Relaxed structures: Sc3CoC4

Biaxial strain was applied to Sc3CoC4 in the (001) plane. Positive strain is tensile. Indices refer to the conventional cell of the ordered crystal (Immm). The atoms and the rest of the lattice relaxed, so that the only stress is the imposed one.

Sc3CoC4 (Immm), -2% biaxial strain in the (001) plane, relaxed in PBE (GPAW):
{"group": "Immm", "cell": {"a": 3.358, "b": 4.251, "c": 12.093}, "sites": [["C", "8l", 0, 0.3306, 0.1234], ["Co", "2a", 0, 0, 0], ["Sc", "2c", 0, 0, 0.5], ["Sc", "4j", 0, 0.5, 0.3112]]}

Sc3CoC4 (Immm), -1% biaxial strain in the (001) plane, relaxed in PBE (GPAW):
{"group": "Immm", "cell": {"a": 3.392, "b": 4.294, "c": 12.024}, "sites": [["C", "8l", 0, 0.3316, 0.1234], ["Co", "2a", 0, 0, 0], ["Sc", "2c", 0, 0, 0.5], ["Sc", "4j", 0, 0.5, 0.3116]]}

Sc3CoC4 (Immm), +1% biaxial strain in the (001) plane, relaxed in PBE (GPAW):
{"group": "Immm", "cell": {"a": 3.461, "b": 4.381, "c": 11.895}, "sites": [["C", "8l", 0, 0.3338, 0.1235], ["Co", "2a", 0, 0, 0], ["Sc", "2c", 0, 0, 0.5], ["Sc", "4j", 0, 0.5, 0.3123]]}

Sc3CoC4 (Immm), +2% biaxial strain in the (001) plane, relaxed in PBE (GPAW):
{"group": "Immm", "cell": {"a": 3.495, "b": 4.424, "c": 11.832}, "sites": [["C", "8l", 0, 0.335, 0.1235], ["Co", "2a", 0, 0, 0], ["Sc", "2c", 0, 0, 0.5], ["Sc", "4j", 0, 0.5, 0.3126]]}

Sc3CoC4 (Immm), +2% biaxial strain in the (001) plane, other dimensions held, relaxed in PBE (GPAW):
{"group": "Immm", "cell": {"a": 3.495, "b": 4.424, "c": 11.958}, "sites": [["C", "8l", 0, 0.3352, 0.1234], ["Co", "2a", 0, 0, 0], ["Sc", "2c", 0, 0, 0.5], ["Sc", "4j", 0, 0.5, 0.3126]]}
